Crystal record: Ta2CSe (Imm2)

The starting structure is that of TaP (I4_1md), with P replaced by equal parts of C and Se in one ordered arrangement.

How was it computed?
Structure relaxed by PBEsol in the program VASP. Relaxed separately: the machine-learned potential PET-OMat-S.

Computing times, on virtual CPUs of a shared Intel Xeon server
Method | k-points | One run
PBEsol (VASP) | 12×12×12 | 99 s on 1 CPU
r2SCAN (VASP) | 12×12×12 | 5.7 min on 1 CPU
PET-OMat-S | n/a | under 1 s on 1 CPU
One run is the wall time to compute the 4-atom cell from scratch, at fixed geometry with those k-points, plus any analysis of its bands, orbitals and charges, which differs between methods.

The formation energy's elemental references include diamond-cubic C. The Fermi velocity is from interpolated bands, which at times puts it 10 to 20% too low. The density of states is a broadened average over interpolated bands, and can be 20% or more from the value at the Fermi level itself.

Where are the atoms?
The crystal is orthorhombic (Imm2). Its primitive cell in extended XYZ format, in Å:
4
Lattice="0 -3.2228 0 -3.088 0 0 1.544 -1.6114 -5.6953" pbc="T T T"
C -1.544 -1.611 -3.801
Se 0 -1.611 -0.991
Ta 0 -1.611 -5.453
Ta 0 -3.223 -3.059

What does the calculation predict?
Property | PBEsol | PET-OMat-S
Formation energy (eV/atom) | −0.411 | −0.311
Volume per atom (Å³) | 14.17 | 14.65
Bulk modulus (GPa) | 230 | 206
Density of states at E_F (states/eV per atom) | 0.18 | n/a
Shear modulus (GPa) | 150 | 126
Debye temperature from elasticity (K) | 458 | 423
Highest phonon at Γ (cm⁻¹) | 539 | 533
Mean Fermi velocity (10⁵ m/s) | 3.6 | n/a

It has no band gap in PBEsol, and the states at the Fermi level are mainly Ta d.

What is known of its stability?
At 0 K, PBEsol finds no imaginary vibration at the zone centre.